Relaxed structures: Ba3Ag2Sb4

Shear strain was applied to Ba3Ag2Sb4 between [001] and [010]. The strain is the decrease of the right angle between them, in hundredths of a radian. Indices refer to the conventional cell of the ordered crystal (C2/m). Only the atoms relaxed in the strained cells.

Ba3Ag2Sb4 (C2/m), relaxed in PBEsol:
{"group": "C2/m", "cell": {"a": 12.464, "b": 4.973, "c": 9.42, "beta": 101.64}, "sites": [["Ag", "4i", 0.1172, 0.5, 0.2857], ["Ba", "2a", 0, 0, 0], ["Ba", "4i", 0.1569, 0.5, 0.6704], ["Sb", "4i", 0.0685, 0, 0.3828], ["Sb", "4i", 0.2153, 0.5, 0.0542]]}

Ba3Ag2Sb4 (C2/m), relaxed in HSE06:
{"group": "C2/m", "cell": {"a": 12.833, "b": 4.951, "c": 9.725, "beta": 102.71}, "sites": [["Ag", "4i", 0.1276, 0.5, 0.282], ["Ba", "2a", 0, 0, 0], ["Ba", "4i", 0.1492, 0.5, 0.6647], ["Sb", "4i", 0.075, 0, 0.375], ["Sb", "4i", 0.2125, 0.5, 0.0468]]}

Ba3Ag2Sb4 (C2/m), relaxed in HISS+SOC:
{"group": "C2/m", "cell": {"a": 12.836, "b": 4.938, "c": 9.732, "beta": 102.86}, "sites": [["Ag", "4i", 0.129, 0.5, 0.2812], ["Ba", "2a", 0, 0, 0], ["Ba", "4i", 0.1479, 0.5, 0.6635], ["Sb", "4i", 0.0763, 0, 0.3736], ["Sb", "4i", 0.2122, 0.5, 0.0451]]}

Ba3Ag2Sb4 (C2/m), +1.5% shear strain between [001] and [010], relaxed in r2SCAN:
{"group": "P-1", "cell": {"a": 5.013, "b": 6.845, "c": 9.638, "alpha": 100.73, "beta": 90.86, "gamma": 111.31}, "sites": [["Ag", "2i", 0.3782, 0.7557, 0.7173], ["Ba", "1a", 0, 0, 0], ["Ba", "2i", 0.3465, 0.6941, 0.3321], ["Sb", "2i", 0.0743, 0.1444, 0.3781], ["Sb", "2i", 0.2857, 0.5716, 0.95]]}

Ba3Ag2Sb4 (C2/m), +1.5% shear strain between [001] and [010], relaxed in PBEsol:
{"group": "P-1", "cell": {"a": 4.974, "b": 6.703, "c": 9.421, "alpha": 100.47, "beta": 90.86, "gamma": 111.6}, "sites": [["Ag", "2i", 0.3854, 0.7655, 0.714], ["Ba", "1a", 0, 0, 0], ["Ba", "2i", 0.3424, 0.6863, 0.3294], ["Sb", "2i", 0.0685, 0.137, 0.3829], ["Sb", "2i", 0.2866, 0.5694, 0.9455]]}

Ba3Ag2Sb4 (C2/m), +1.5% shear strain between [001] and [010], relaxed in HSE06:
{"group": "P-1", "cell": {"a": 4.952, "b": 6.869, "c": 9.725, "alpha": 101.55, "beta": 90.86, "gamma": 110.94}, "sites": [["Ag", "2i", 0.3723, 0.7452, 0.7179], ["Ba", "1a", 0, 0, 0], ["Ba", "2i", 0.3504, 0.7013, 0.3351], ["Sb", "2i", 0.0775, 0.1495, 0.375], ["Sb", "2i", 0.2875, 0.5749, 0.9529]]}

Ba3Ag2Sb4 (C2/m), +1.5% shear strain between [001] and [010], relaxed in HISS+SOC:
{"group": "P-1", "cell": {"a": 4.942, "b": 6.869, "c": 9.731, "alpha": 101.67, "beta": 90.86, "gamma": 110.9}, "sites": [["Ag", "2i", 0.3701, 0.7421, 0.7187], ["Ba", "1a", 0, 0, 0], ["Ba", "2i", 0.3518, 0.7041, 0.3365], ["Sb", "2i", 0.0794, 0.1524, 0.3735], ["Sb", "2i", 0.2877, 0.5755, 0.9549]]}

Ba3Ag2Sb4 (C2/m), +3% shear strain between [001] and [010], relaxed in r2SCAN:
{"group": "P-1", "cell": {"a": 5.014, "b": 6.838, "c": 9.639, "alpha": 100.42, "beta": 91.72, "gamma": 111.16}, "sites": [["Ag", "2i", 0.3801, 0.7565, 0.7171], ["Ba", "1a", 0, 0, 0], ["Ba", "2i", 0.3458, 0.6934, 0.3317], ["Sb", "2i", 0.075, 0.1434, 0.3783], ["Sb", "2i", 0.286, 0.5714, 0.9495]]}

Ba3Ag2Sb4 (C2/m), +3% shear strain between [001] and [010], relaxed in PBEsol:
{"group": "P-1", "cell": {"a": 4.974, "b": 6.696, "c": 9.422, "alpha": 100.16, "beta": 91.72, "gamma": 111.46}, "sites": [["Ag", "2i", 0.3884, 0.7654, 0.7136], ["Ba", "1a", 0, 0, 0], ["Ba", "2i", 0.3421, 0.6863, 0.329], ["Sb", "2i", 0.0679, 0.1368, 0.383], ["Sb", "2i", 0.2868, 0.5697, 0.9452]]}

Ba3Ag2Sb4 (C2/m), +3% shear strain between [001] and [010], relaxed in HSE06:
{"group": "P-1", "cell": {"a": 4.952, "b": 6.862, "c": 9.726, "alpha": 101.24, "beta": 91.72, "gamma": 110.79}, "sites": [["Ag", "2i", 0.3717, 0.7455, 0.7177], ["Ba", "1a", 0, 0, 0], ["Ba", "2i", 0.3501, 0.7009, 0.3348], ["Sb", "2i", 0.0803, 0.1489, 0.3751], ["Sb", "2i", 0.2875, 0.5749, 0.9526]]}

Ba3Ag2Sb4 (C2/m), +3% shear strain between [001] and [010], relaxed in HISS+SOC:
{"group": "P-1", "cell": {"a": 4.943, "b": 6.861, "c": 9.731, "alpha": 101.37, "beta": 91.72, "gamma": 110.74}, "sites": [["Ag", "2i", 0.3697, 0.7422, 0.7185], ["Ba", "1a", 0, 0, 0], ["Ba", "2i", 0.3516, 0.7039, 0.3362], ["Sb", "2i", 0.082, 0.1519, 0.3735], ["Sb", "2i", 0.2876, 0.5755, 0.9547]]}

Ba3Ag2Sb4 (C2/m), +4.5% shear strain between [001] and [010], relaxed in r2SCAN:
{"group": "P-1", "cell": {"a": 5.014, "b": 6.831, "c": 9.64, "alpha": 100.11, "beta": 92.58, "gamma": 111.01}, "sites": [["Ag", "2i", 0.3829, 0.7576, 0.7165], ["Ba", "1a", 0, 0, 0], ["Ba", "2i", 0.3447, 0.6922, 0.331], ["Sb", "2i", 0.0747, 0.1418, 0.3788], ["Sb", "2i", 0.2865, 0.5713, 0.9485]]}

Ba3Ag2Sb4 (C2/m), +4.5% shear strain between [001] and [010], relaxed in PBEsol:
{"group": "P-1", "cell": {"a": 4.975, "b": 6.689, "c": 9.423, "alpha": 99.84, "beta": 92.58, "gamma": 111.31}, "sites": [["Ag", "2i", 0.3928, 0.7665, 0.713], ["Ba", "1a", 0, 0, 0], ["Ba", "2i", 0.3414, 0.6856, 0.3285], ["Sb", "2i", 0.0665, 0.1363, 0.3834], ["Sb", "2i", 0.287, 0.5702, 0.9444]]}

Ba3Ag2Sb4 (C2/m), +4.5% shear strain between [001] and [010], relaxed in HSE06:
{"group": "P-1", "cell": {"a": 4.953, "b": 6.855, "c": 9.728, "alpha": 100.94, "beta": 92.58, "gamma": 110.63}, "sites": [["Ag", "2i", 0.372, 0.7465, 0.7175], ["Ba", "1a", 0, 0, 0], ["Ba", "2i", 0.3497, 0.7001, 0.3343], ["Sb", "2i", 0.0824, 0.1476, 0.3752], ["Sb", "2i", 0.2874, 0.5745, 0.9519]]}

Ba3Ag2Sb4 (C2/m), +4.5% shear strain between [001] and [010], relaxed in HISS+SOC:
{"group": "P-1", "cell": {"a": 4.943, "b": 6.854, "c": 9.733, "alpha": 101.07, "beta": 92.58, "gamma": 110.59}, "sites": [["Ag", "2i", 0.3697, 0.7431, 0.7184], ["Ba", "1a", 0, 0, 0], ["Ba", "2i", 0.3512, 0.7033, 0.3357], ["Sb", "2i", 0.0844, 0.1511, 0.3737], ["Sb", "2i", 0.2875, 0.5751, 0.9541]]}
